Relaxed structures: AlB5P6

In AlB5P6, every Al atom was replaced by Sc, In or Sb. Each began in the structure of AlB5P6, and the atoms and the lattice relaxed within its symmetry.

ScB5P6 (Amm2), held on the lattice of AlB5P6, relaxed in PBE+D3(BJ):
{"group": "Amm2", "cell": {"a": 6.831, "b": 3.28, "c": 17.495}, "sites": [["B", "2a", 0, 0, 0.0106], ["B", "2a", 0, 0, 0.652], ["B", "2b", 0.5, 0, 0.0005], ["B", "2b", 0.5, 0, 0.3325], ["B", "2b", 0.5, 0, 0.6662], ["P", "2a", 0, 0, 0.1103], ["P", "2a", 0, 0, 0.4689], ["P", "2a", 0, 0, 0.7517], ["P", "2b", 0.5, 0, 0.2223], ["P", "2b", 0.5, 0, 0.5559], ["P", "2b", 0.5, 0, 0.8891], ["Sc", "2a", 0, 0, 0.3399]]}
